Relaxed structures: ZnGeO3

In ZnGeO3, one Ge atom in 8 was replaced by Al, Si or Sb. All runs used one cell of 40 atoms, in which the atoms and the lattice relaxed.

Al substituting for Ge in ZnGeO3 (R-3), 1 in 8, spin-polarized, relaxed in PBE (GPAW):
{"group": "R3", "cell": {"a": 10.076, "c": 13.989}, "sites": [["Al", "3a", 0, 0, 0.1543], ["Ge", "3a", 0, 0, 0.8434], ["Ge", "9b", 0.0013, 0.5012, 0.1566], ["Ge", "9b", 0.0033, 0.5007, 0.844], ["O", "9b", 0.0067, 0.6875, 0.5765], ["O", "9b", 0.0079, 0.189, 0.5771], ["O", "9b", 0.0089, 0.1568, 0.2423], ["O", "9b", 0.0201, 0.3464, 0.0904], ["O", "9b", 0.025, 0.848, 0.0886], ["O", "9b", 0.1555, 0.6746, 0.0906], ["O", "9b", 0.1591, 0.145, 0.7567], ["O", "9b", 0.1748, 0.0229, 0.9101], ["Zn", "3a", 0, 0, 0.3609], ["Zn", "3a", 0, 0, 0.6306], ["Zn", "9b", 0.0023, 0.5005, 0.6345], ["Zn", "9b", 0.1657, 0.8305, 0.7029]]}

Si substituting for Ge in ZnGeO3 (R-3), 1 in 8, relaxed in PBE (GPAW):
{"group": "R3", "cell": {"a": 10.029, "c": 14.052}, "sites": [["Ge", "3a", 0, 0, 0.843], ["Ge", "9b", 0.0003, 0.4993, 0.1564], ["Ge", "9b", 0.0041, 0.5027, 0.8428], ["O", "9b", 0.0059, 0.1882, 0.5752], ["O", "9b", 0.0086, 0.6886, 0.5768], ["O", "9b", 0.0126, 0.1522, 0.2417], ["O", "9b", 0.0179, 0.8551, 0.0953], ["O", "9b", 0.0222, 0.3462, 0.0889], ["O", "9b", 0.1506, 0.6757, 0.089], ["O", "9b", 0.1591, 0.1456, 0.7566], ["O", "9b", 0.1746, 0.0208, 0.9098], ["Si", "3a", 0, 0, 0.1605], ["Zn", "3a", 0, 0, 0.3689], ["Zn", "3a", 0, 0, 0.6318], ["Zn", "9b", 0.167, 0.8287, 0.702], ["Zn", "9b", 0.167, 0.3366, 0.9642]]}
